Computed properties of BaNiSi2 (R3m)

This crystal was built from SrNiSi2 (R3m) by replacing Sr by Ba.

Method
Structure relaxed by r2SCAN in our DFT code. Relaxed separately: the hybrid HSE06 (our DFT code).

Computing times, on virtual CPUs of a shared AMD EPYC server
Method | k-points | One run
r2SCAN (our DFT code) | 12×12×12 | 71 s on 1 CPU
r2SCAN+rVV10 (our DFT code) | 12×12×12 | 39 s on 1 CPU
mBEEF (VASP) | 12×12×12 | not given
HSE06 (our DFT code) | 10×10×10 | 56 s on 6 CPUs
One run is the wall time to compute the 4-atom cell from scratch, at fixed geometry with those k-points, plus any analysis of its bands, orbitals and charges, which differs between methods.

The properties listed below are for a state with no moment on Ni. The plasma energy is the unscreened one, from the bands' slopes on the Fermi surface, which was sampled on a fine grid of its own, and not on the k-mesh. It is not the plasmon's energy, which is shifted by transitions between bands. Among metals that have been measured, Drude fits to optical data mostly come within 10% of such values for simple and noble metals. They are up to about 40% lower for transition metals and their compounds, and lower still for strongly correlated ones. The mean over directions is a root mean square, and can be far from the value in any one direction: here the values in the basal plane and along c differ by a factor of up to 1.7. The resistivity is only the part that phonons cause in a perfect, ordered crystal, by the Boltzmann equation with harmonic phonons and no thermal expansion. In tests, half of 74 compounds measured 1.1 to 2 times r2SCAN's value, or 1.2 to 2.1 times PBEsol's, in part from their defects. A quarter measured more, carbides often several times as much, and a few about a third less than was computed. The mean over directions is the inverse of the mean conductivity, and is near a polycrystal's value. HSE06 tends to make a metal's bands too wide and its moments too large, so a GGA is often nearer to measurement.

Structure
The crystal is trigonal (R3m). Its primitive cell in POSCAR format:
BaNiSi2
1.0
3.9491 0 0
-1.9746 -3.42 0
0 2.28 -6.1477
Si Ni Ba
2 1 1
Direct
0.5352 0.0704 0.6056
0.8028 0.6056 0.4084
0.1771 0.3542 0.5313
0.0006 0.0012 0.0018

Properties
Method | Formation energy (eV/atom) | Volume per atom (Å³) | Resistivity from phonons at 300 K (mean over directions), in μΩ cm | Drude plasma energy (mean over directions), in eV
r2SCAN | −0.482 | 20.76 | 40.5 | 3.39
HSE06 | −0.478 | 20.63 | n/a | n/a

It has no band gap in r2SCAN. It has none in HSE06 either.

Stability
At 0 K, r2SCAN finds no imaginary vibration in a supercell of 256 atoms.